Relaxed structures: LuTlTe2

In LuTlTe2, every Tl atom was replaced by K, Rb, Ag or In. Each began in the structure of LuTlTe2, and the atoms and the lattice relaxed within its symmetry.

LuAgTe2 (I4/mcm), unstable to distortion according to a learned potential, relaxed in PBEsol:
{"group": "I4/mcm", "cell": {"a": 7.04, "c": 7.589}, "sites": [["Ag", "4a", 0, 0, 0.25], ["Lu", "4b", 0, 0.5, 0.25], ["Te", "8h", 0.2476, 0.2524, 0]]}

LuKTe2 (I4/mcm), held on the lattice of LuTlTe2, relaxed in PBEsol:
{"group": "I4/mcm", "cell": {"a": 8.279, "c": 7.552}, "sites": [["K", "4a", 0, 0, 0.25], ["Lu", "4b", 0, 0.5, 0.25], ["Te", "8h", 0.1876, 0.3124, 0]]}
